Trigonal In4Sn3 from first principles

The starting structure is a calculated one from the Alexandria database (agm003289941).

The geometry is from r2SCAN (VASP, 500 eV cutoff) under symmetry constraints. Values from PBEsol (VASP) and the machine-learned potential PET-OMat-S follow a separate relaxation.

Computing times, on virtual CPUs of a shared Intel Xeon server
Method | k-points | One run
r2SCAN (VASP) | 10×10×10 | 3.6 min on 8 CPUs
PBEsol (VASP) | 10×10×10 | 4.4 min on 2 CPUs
MS1 (VASP) | 10×10×10 | 4.8 min on 6 CPUs
PET-OMat-S | n/a | under 1 s on 1 CPU
One run is the wall time to compute the 7-atom cell from scratch, at fixed geometry with those k-points, plus any analysis of its bands, orbitals and charges, which differs between methods.

A machine-learned potential finds that this structure, once disturbed, distorts and gains at least 30 meV per atom. The density of states is a broadened average over interpolated bands, and can be 20% or more from the value at the Fermi level itself.

The crystal is trigonal, R-3m (No. 166, hexagonal axes), with a = 4.406 Å, c = 35.701 Å. Its sites are In 6c (0, 0, 0.2889), 6c (0, 0, 0.4283); Sn 3a (0, 0, 0), 6c (0, 0, 0.1451).

Property | Method and value
Formation energy (eV/atom) | r2SCAN gives 0.072, PBEsol gives 0.057, PET-OMat-S gives 0.044
Volume per atom (Å³) | r2SCAN gives 28.58, PBEsol gives 27.61, PET-OMat-S gives 29.23
Density of states at E_F (states/eV per atom) | r2SCAN gives 0.52, PBEsol gives 0.55

It has no band gap in r2SCAN, and the states at the Fermi level are mainly Sn p and In p.

At 0 K, PET-OMat-S finds almost no stiffness against one strain. In r2SCAN it is unstable against its elements.